Relaxed structures: Li2CrO4

In Li2CrO4, one O atom in 24 (site 3 of 4) was replaced by N or F. All runs used one cell of 42 atoms, in which the atoms and the lattice relaxed.

Li2CrO4 (R-3), relaxed in HSE06 (our DFT code):
{"group": "R-3", "cell": {"a": 13.99, "c": 9.334}, "sites": [["Cr", "18f", 0.0121, 0.8032, 0.2507], ["Li", "18f", 0.0143, 0.8061, 0.5851], ["Li", "18f", 0.0178, 0.8056, 0.9169], ["O", "18f", 0.0036, 0.6829, 0.2509], ["O", "18f", 0.0746, 0.87, 0.3951], ["O", "18f", 0.0781, 0.8713, 0.1082], ["O", "18f", 0.1032, 0.8876, 0.7506]]}

Li2CrO4 (R-3), relaxed in PBEsol (our DFT code):
{"group": "R-3", "cell": {"a": 13.979, "c": 9.328}, "sites": [["Cr", "18f", 0.0132, 0.8034, 0.2504], ["Li", "18f", 0.0161, 0.8073, 0.5852], ["Li", "18f", 0.0184, 0.8055, 0.9176], ["O", "18f", 0.0041, 0.6815, 0.2509], ["O", "18f", 0.0764, 0.8711, 0.3964], ["O", "18f", 0.0803, 0.8721, 0.1064], ["O", "18f", 0.103, 0.8873, 0.7515]]}

Li2CrO4 (R-3), relaxed in r2SCAN (our DFT code):
{"group": "R-3", "cell": {"a": 13.947, "c": 9.311}, "sites": [["Cr", "18f", 0.0135, 0.8031, 0.2503], ["Li", "18f", 0.0164, 0.8078, 0.5853], ["Li", "18f", 0.0183, 0.8056, 0.9173], ["O", "18f", 0.0044, 0.6813, 0.2509], ["O", "18f", 0.0767, 0.8711, 0.3963], ["O", "18f", 0.0806, 0.8718, 0.1062], ["O", "18f", 0.1035, 0.8875, 0.7516]]}

Li2CrO4 (R-3), relaxed in LDA (SIESTA):
{"group": "R-3", "cell": {"a": 13.727, "c": 9.217}, "sites": [["Cr", "18f", 0.018, 0.8039, 0.2498], ["Li", "18f", 0.0211, 0.8049, 0.9188], ["Li", "18f", 0.0245, 0.815, 0.5865], ["O", "18f", 0.0048, 0.658, 0.9227], ["O", "18f", 0.0798, 0.8754, 0.397], ["O", "18f", 0.0878, 0.8718, 0.104], ["O", "18f", 0.1066, 0.8892, 0.7566]]}

N substituting for O (site 3 of 4) in Li2CrO4 (R-3), 1 in 24, spin-polarized, relaxed in HSE06 (our DFT code):
42
Lattice="6.9982 4.042 3.1307 -6.9997 4.0557 3.1163 0.0112 -8.0985 3.1245" pbc="T T T"
O -0.056 -2.621 2.336
Cr 1.555 -2.401 2.345
O 2.278 1.208 2.317
Cr 1.323 2.532 2.281
Cr -2.828 -0.143 2.359
O -2.228 1.367 2.352
O 1.964 -1.584 3.689
O -2.332 -0.905 3.706
N 0.404 2.504 3.684
Li -1.555 -5.74 3.913
O -2.521 -4.022 3.91
Li -1.253 -2.538 3.887
O 4.749 -0.195 3.913
Li 2.833 0.169 3.876
Li 5.771 1.474 3.91
Li -1.648 2.392 3.912
O -2.223 4.239 3.902
Li -4.187 4.254 3.876
O 0.37 -5.594 4.073
O -4.997 2.469 4.124
O 4.663 3.105 4.155
O -4.647 -3.113 5.211
O 5.009 -2.478 5.244
O -0.362 5.596 5.226
O 2.193 -4.181 5.492
Li 4.183 -4.243 5.505
Li 1.544 -2.323 5.467
Li -5.766 -1.48 5.456
Li -2.805 -0.167 5.487
O -4.726 0.197 5.47
Li 1.314 2.494 5.543
O 2.546 3.997 5.491
Li 1.609 5.72 5.468
O -0.401 -2.463 5.675
O 2.371 0.872 5.666
O -1.973 1.591 5.682
Cr -1.299 -2.513 7.028
O 2.243 -1.388 7.035
Cr 2.855 0.12 7.023
Cr -1.544 2.396 7.027
O 0.069 2.605 7.031
O -2.292 -1.224 7.053

N substituting for O (site 3 of 4) in Li2CrO4 (R-3), 1 in 24, spin-polarized, relaxed in PBEsol (our DFT code):
42
Lattice="6.9953 4.049 3.1274 -6.9826 4.0421 3.1079 0.0004 -8.0959 3.1239" pbc="T T T"
O -0.059 -2.628 2.325
Cr 1.568 -2.397 2.34
O 2.26 1.207 2.308
O -2.219 1.361 2.34
Cr 1.31 2.56 2.276
Cr -2.824 -0.166 2.354
O 1.974 -1.561 3.695
O -2.318 -0.936 3.714
N 0.386 2.515 3.676
Li -1.574 -5.736 3.912
O -2.506 -4.017 3.9
Li -1.231 -2.559 3.881
O 4.717 -0.173 3.907
Li 2.819 0.196 3.874
Li 5.771 1.462 3.902
Li -1.65 2.362 3.906
Li -4.172 4.244 3.862
O -2.22 4.202 3.891
O 0.339 -5.542 4.053
O -4.958 2.462 4.094
O 4.664 3.078 4.133
O -4.646 -3.093 5.225
O -0.33 5.558 5.235
O 4.982 -2.477 5.262
Li -5.755 -1.469 5.448
Li 4.169 -4.241 5.509
O 2.204 -4.144 5.492
Li 1.559 -2.307 5.461
Li -2.784 -0.199 5.483
O -4.687 0.172 5.467
Li 1.29 2.509 5.523
O 2.53 3.987 5.486
Li 1.626 5.709 5.459
O 2.354 0.896 5.648
O -0.381 -2.48 5.656
O -1.975 1.565 5.665
Cr -1.289 -2.538 7.023
O 2.234 -1.388 7.036
Cr 2.851 0.137 7.017
Cr -1.549 2.389 7.021
O 0.079 2.61 7.026
O -2.288 -1.233 7.057

N substituting for O (site 3 of 4) in Li2CrO4 (R-3), 1 in 24, spin-polarized, relaxed in r2SCAN (our DFT code):
42
Lattice="6.9797 4.0364 3.1199 -6.9736 4.0349 3.1081 0.0018 -8.0754 3.1193" pbc="T T T"
O -0.054 -2.622 2.319
Cr 1.57 -2.393 2.336
Cr -2.827 -0.167 2.349
O 2.259 1.212 2.301
O -2.224 1.358 2.332
Cr 1.31 2.557 2.273
O 1.974 -1.561 3.69
O -2.316 -0.933 3.707
N 0.375 2.507 3.684
Li -1.568 -5.722 3.906
O -2.494 -4.002 3.897
Li -1.221 -2.546 3.875
O 4.703 -0.17 3.899
Li 2.808 0.199 3.868
Li 5.757 1.462 3.895
Li -1.662 2.35 3.901
Li -4.167 4.238 3.862
O -2.22 4.189 3.887
O 0.345 -5.527 4.045
O -4.946 2.458 4.092
O 4.639 3.065 4.121
O -4.629 -3.079 5.221
O -0.335 5.54 5.231
O 4.963 -2.469 5.255
Li -5.745 -1.467 5.441
Li 4.159 -4.232 5.491
O 2.197 -4.134 5.477
Li 1.558 -2.3 5.455
Li -2.782 -0.202 5.475
O -4.68 0.171 5.46
Li 1.28 2.5 5.526
O 2.516 3.975 5.482
Li 1.616 5.699 5.452
O 2.353 0.897 5.642
O -0.379 -2.481 5.651
O -1.986 1.564 5.662
Cr -1.289 -2.535 7.014
O 2.236 -1.383 7.027
O -2.286 -1.233 7.045
Cr 2.851 0.139 7.008
Cr -1.559 2.387 7.015
O 0.067 2.604 7.022

N substituting for O (site 3 of 4) in Li2CrO4 (R-3), 1 in 24, spin-polarized, relaxed in LDA (SIESTA):
42
Lattice="6.8642 3.9886 3.099 -6.8289 3.9595 3.0576 -0.0077 -7.9587 3.0921" pbc="T T T"
O 0.002 -2.606 2.236
O 2.177 1.232 2.222
Cr 1.236 2.592 2.241
Cr 1.623 -2.353 2.306
Cr -2.774 -0.239 2.325
O -2.209 1.302 2.269
N 0.304 2.474 3.628
O 1.967 -1.481 3.652
O -2.201 -0.977 3.673
O -2.421 -3.897 3.806
Li -1.076 -2.564 3.813
O 4.549 -0.139 3.831
Li 2.71 0.309 3.805
Li 5.691 1.394 3.846
O -2.151 4.068 3.788
Li -4.067 4.193 3.783
Li -1.601 -5.633 3.872
Li -1.708 2.233 3.856
O 0.265 -5.294 3.984
O -4.699 2.387 4.006
O 4.542 2.936 4.068
O -4.525 -2.966 5.176
O 4.777 -2.412 5.247
O -0.241 5.344 5.182
Li 1.603 -2.173 5.403
Li -5.642 -1.396 5.378
Li -2.638 -0.31 5.43
Li 1.672 5.579 5.401
Li 4.063 -4.185 5.479
O 2.144 -4 5.494
O -4.487 0.135 5.453
Li 1.151 2.465 5.456
O 2.454 3.836 5.493
O -0.314 -2.434 5.577
O 2.259 0.906 5.573
O -1.947 1.485 5.603
Cr -1.214 -2.55 6.944
Cr 2.809 0.186 6.941
O 2.227 -1.35 7.005
O -2.213 -1.251 7.035
Cr -1.57 2.343 6.95
O 0.053 2.587 6.99

F substituting for O (site 3 of 4) in Li2CrO4 (R-3), 1 in 24, spin-polarized, relaxed in HSE06 (our DFT code):
42
Lattice="6.9764 4.0631 3.1018 -6.9738 4.0458 3.118 -0.0134 -8.1216 3.1264" pbc="T T T"
O -0.068 -2.645 2.317
Cr 1.542 -2.414 2.327
Cr -2.807 -0.155 2.344
O 2.233 1.201 2.331
Cr 1.361 2.58 2.305
O -2.203 1.356 2.351
O 1.946 -1.6 3.675
O -2.322 -0.926 3.689
F 0.33 2.534 3.815
Li -1.569 -5.753 3.914
O -2.55 -4.035 3.894
Li -1.258 -2.578 3.868
O 4.708 -0.202 3.882
Li 2.795 0.146 3.861
Li 5.743 1.467 3.87
Li -1.617 2.371 3.899
O -2.213 4.214 3.881
Li -4.189 4.251 3.888
O 0.332 -5.555 4.111
O -4.985 2.455 4.112
O 4.674 3.121 4.115
O -4.66 -3.12 5.215
O 4.987 -2.482 5.216
O -0.352 5.569 5.202
Li 1.533 -2.344 5.447
O -4.705 0.178 5.447
O 2.543 4.002 5.427
Li 1.614 5.735 5.429
Li 4.155 -4.252 5.464
O 2.201 -4.155 5.473
Li -5.779 -1.479 5.504
Li -2.794 -0.188 5.47
Li 1.281 2.533 5.532
O 2.314 0.895 5.635
O -0.412 -2.521 5.655
O -1.947 1.573 5.655
Cr -1.313 -2.561 7.005
O 2.19 -1.367 7.008
O -2.296 -1.266 7.025
Cr 2.805 0.138 6.992
Cr -1.544 2.388 7.005
O 0.065 2.621 7.018

F substituting for O (site 3 of 4) in Li2CrO4 (R-3), 1 in 24, spin-polarized, relaxed in PBEsol (our DFT code):
42
Lattice="6.9748 4.0649 3.1106 -6.9564 4.0356 3.1071 -0.016 -8.1125 3.1244" pbc="T T T"
O -0.067 -2.649 2.307
Cr 1.559 -2.407 2.325
Cr -2.796 -0.171 2.339
O 2.215 1.215 2.323
O -2.184 1.356 2.337
Cr 1.326 2.607 2.307
O 1.958 -1.575 3.684
O -2.302 -0.948 3.698
F 0.319 2.539 3.831
Li -1.598 -5.752 3.897
O -2.521 -4.027 3.884
Li -1.229 -2.587 3.865
O 4.684 -0.181 3.883
Li 2.785 0.181 3.853
Li 5.748 1.454 3.872
Li -1.637 2.355 3.895
O -2.217 4.186 3.88
Li -4.175 4.261 3.879
O 0.313 -5.531 4.091
O -4.942 2.458 4.085
O 4.68 3.093 4.105
O -4.649 -3.093 5.221
O 4.957 -2.485 5.238
O -0.316 5.533 5.216
Li 1.551 -2.317 5.444
O -4.663 0.158 5.444
O 2.535 3.996 5.436
Li 1.635 5.728 5.434
Li 4.15 -4.261 5.476
O 2.204 -4.133 5.494
Li -5.753 -1.464 5.479
Li -2.768 -0.213 5.467
Li 1.278 2.543 5.528
O -0.382 -2.544 5.638
O 2.318 0.918 5.623
O -1.945 1.553 5.64
Cr -1.293 -2.577 7.004
O 2.196 -1.367 7.013
O -2.278 -1.261 7.029
Cr 2.816 0.155 6.993
Cr -1.545 2.381 7.003
O 0.081 2.621 7.023

F substituting for O (site 3 of 4) in Li2CrO4 (R-3), 1 in 24, spin-polarized, relaxed in r2SCAN (our DFT code):
42
Lattice="6.9539 4.0597 3.1019 -6.9371 4.0291 3.1035 -0.0179 -8.1011 3.1185" pbc="T T T"
O -0.062 -2.648 2.301
Cr 1.56 -2.409 2.32
Cr -2.793 -0.176 2.335
O 2.205 1.211 2.32
O -2.185 1.35 2.336
Cr 1.331 2.614 2.296
O 1.959 -1.582 3.678
O -2.298 -0.953 3.69
Li 2.761 0.183 3.844
F 0.313 2.548 3.822
Li -1.592 -5.744 3.895
O -2.514 -4.017 3.876
Li -1.221 -2.585 3.856
O 4.659 -0.177 3.871
Li 5.727 1.452 3.865
Li -1.623 2.347 3.886
O -2.209 4.175 3.867
Li -4.168 4.253 3.879
O 0.303 -5.512 4.081
O -4.92 2.446 4.078
O 4.665 3.088 4.094
O -4.635 -3.087 5.217
O 4.936 -2.474 5.227
O -0.318 5.517 5.208
Li 1.551 -2.312 5.437
O -4.648 0.152 5.434
O 2.522 3.984 5.422
Li 1.629 5.718 5.421
Li 4.146 -4.249 5.463
O 2.207 -4.117 5.484
Li -5.744 -1.467 5.472
Li -2.755 -0.216 5.456
Li 1.258 2.538 5.51
O -0.379 -2.541 5.629
O 2.303 0.918 5.614
O -1.946 1.553 5.629
Cr -1.291 -2.579 6.991
O 2.19 -1.362 7.003
O -2.275 -1.266 7.016
Cr 2.806 0.158 6.981
Cr -1.55 2.383 6.989
O 0.071 2.627 7.008
